Relaxed structures: Fe4PtPd2Ni3

The amount of Cr in Fe4PtPd2Ni3 was varied, by putting it in place of one Fe atom (site 4 of 4) in cells of 20 and 10 atoms. In each cell the atoms and the lattice relaxed.

Cr substituting for Fe (site 4 of 4) in Fe4PtPd2Ni3 (P4mm), 12.5% Cr, spin-polarized, relaxed in r2SCAN:
20
Lattice="-2.6649 2.6649 0 -2.6649 -2.6649 0 2.6649 0 17.9049" pbc="T T T"
Pd -1.332 -1.332 1.917
Pd -1.332 1.332 1.917
Fe -2.665 0 3.783
Fe 0 0 3.778
Ni -1.332 -1.332 5.442
Ni -1.332 1.332 5.442
Fe -2.665 0 7.099
Fe 0 0 7.096
Pd -1.332 -1.332 9.002
Pd -1.332 1.332 9.002
Fe -2.665 0 10.894
Fe 0 0 10.908
Ni -1.332 -1.332 12.552
Ni -1.332 1.332 12.552
Fe -2.665 0 14.221
Cr 0 0 14.22
Ni -1.332 -1.332 15.866
Ni -1.332 1.332 15.866
Pt -2.665 0 17.711
Pt 0 0 17.688

Cr substituting for Fe (site 4 of 4) in Fe4PtPd2Ni3 (P4mm), 12.5% Cr, spin-polarized, relaxed in PBEsol (doubtful):
20
Lattice="-2.5991 2.5991 0 -2.5991 -2.5991 0 2.5991 0 18.0466" pbc="T T T"
Pd -1.3 -1.3 1.941
Pd -1.3 1.3 1.941
Fe -2.599 0 3.818
Fe 0 0 3.822
Ni -1.3 -1.3 5.488
Ni -1.3 1.3 5.488
Fe -2.599 0 7.157
Fe 0 0 7.16
Pd -1.3 -1.3 9.069
Pd -1.3 1.3 9.069
Fe -2.599 0 10.973
Fe 0 0 10.964
Ni -1.3 -1.3 12.65
Ni -1.3 1.3 12.65
Fe -2.599 0 14.336
Cr 0 0 14.356
Ni -1.3 -1.3 15.97
Ni -1.3 1.3 15.97
Pt 0 0 17.84
Pt -2.599 0 17.851

Cr substituting for Fe (site 4 of 4) in Fe4PtPd2Ni3 (P4mm), 25% Cr, spin-polarized, relaxed in r2SCAN (doubtful):
10
Lattice="2.6588 0 0 0 2.6588 0 0 0 17.9628" pbc="T T T"
Pd 1.329 1.329 1.92
Fe 0 0 3.795
Ni 1.329 1.329 5.461
Fe 0 0 7.122
Pd 1.329 1.329 9.033
Fe 0 0 10.936
Ni 1.329 1.329 12.59
Cr 0 0 14.278
Ni 1.329 1.329 15.912
Pt 0 0 17.748

Cr substituting for Fe (site 4 of 4) in Fe4PtPd2Ni3 (P4mm), 25% Cr, spin-polarized, relaxed in PBEsol:
10
Lattice="2.5888 0 0 0 2.5888 0 0 0 18.1319" pbc="T T T"
Pd 1.294 1.294 1.949
Fe 0 0 3.84
Ni 1.294 1.294 5.513
Fe 0 0 7.192
Pd 1.294 1.294 9.113
Fe 0 0 11.02
Ni 1.294 1.294 12.723
Cr 0 0 14.408
Ni 1.294 1.294 16.033
Pt 0 0 17.934
